Relaxed structures: W2MoGeSi5

Films of W2MoGeSi5 with (010) faces were cut to different thicknesses. Each has the bulk's composition, and bare surfaces. Indices refer to the conventional cell of the ordered crystal (Cm). The in-plane lattice was held at the bulk's, and all atoms relaxed.

The (010) surface of W2MoGeSi5 (Cm), 4.6 Å film, relaxed in PBE (Quantum ESPRESSO):
18
Lattice="7.9464 0 0 -3.9605 6.8772 0 0 0 15.2965" pbc="T T F"
Ge 4.659 1.008 6.018
Si -0.608 1.263 6.318
Si 3.183 3.514 6.3
Si -3.213 5.693 6.312
Mo 1.963 1.148 6.469
Si 0.631 3.514 6.607
Si -0.623 5.648 6.598
W 5.903 3.415 6.836
W 2.07 5.745 6.92
W 4.05 2.307 8.376
W 3.922 6.854 8.461
Si 2.611 0.075 8.689
Si 1.357 2.209 8.698
Mo -0.018 4.587 8.827
Si 5.163 0.075 8.997
Si -1.233 2.255 8.985
Si -2.589 4.701 8.979
Ge 2.679 4.446 9.278

The (010) surface of W2MoGeSi5 (Cm), 6.9 Å film, relaxed in PBE (Quantum ESPRESSO):
27
Lattice="7.9464 0 0 -3.9605 6.8772 0 0 0 17.5929" pbc="T T F"
Ge 4.617 1.197 6.244
Si -0.625 1.126 6.509
Si 3.334 3.427 6.484
Si 0.647 3.479 6.49
Si -0.646 5.677 6.515
Si 4.625 5.756 6.485
Mo 1.955 1.14 6.642
W -1.964 3.462 6.649
W 2 5.734 6.638
W 0.014 0.001 8.796
Si 2.658 0.02 8.796
Si 1.309 2.252 8.796
W 3.995 2.254 8.796
Si 6.606 2.291 8.796
Si -2.595 4.589 8.796
Mo 0 4.572 8.796
Ge 2.663 4.555 8.796
Si 1.333 6.873 8.796
W -1.964 3.462 10.944
Mo 1.955 1.14 10.95
W 2 5.734 10.955
Si -0.625 1.126 11.084
Si 3.334 3.427 11.109
Si 0.647 3.479 11.103
Si -0.646 5.677 11.078
Si 4.625 5.756 11.108
Ge 4.617 1.197 11.349

The (010) surface of W2MoGeSi5 (Cm), 9.2 Å film, relaxed in PBE (Quantum ESPRESSO):
36
Lattice="7.9464 0 0 -3.9605 6.8772 0 0 0 19.8894" pbc="T T F"
Ge 4.605 1.216 6.233
Si -0.62 1.098 6.495
Si 3.334 3.437 6.469
Si 0.63 3.48 6.509
Si -0.624 5.657 6.509
Si -3.317 5.773 6.494
Mo 1.955 1.147 6.627
W -1.968 3.466 6.646
W 2.002 5.721 6.61
Si 1.34 6.865 8.747
W 0.013 0.013 8.828
Si 2.658 0.011 8.769
Si 1.309 2.264 8.786
W 3.982 2.275 8.781
Si 6.613 2.29 8.779
Si -2.604 4.593 8.796
Mo -0.006 4.581 8.843
Ge 2.658 4.569 8.803
Mo 1.974 1.142 11.046
Ge 4.638 1.13 11.086
Si -0.624 1.154 11.093
Si 0.678 3.45 11.12
Si 3.32 3.427 11.142
W -1.968 3.452 11.061
Si -0.671 5.703 11.104
W 2.002 5.713 11.108
Si 4.633 5.729 11.11
W 0.012 0.027 13.243
W 3.982 2.282 13.279
Mo -0.025 4.586 13.262
Si 2.611 0.042 13.38
Si 1.357 2.218 13.381
Si -1.337 2.335 13.395
Si -2.6 4.537 13.394
Si 1.354 6.875 13.42
Ge 2.624 4.655 13.657
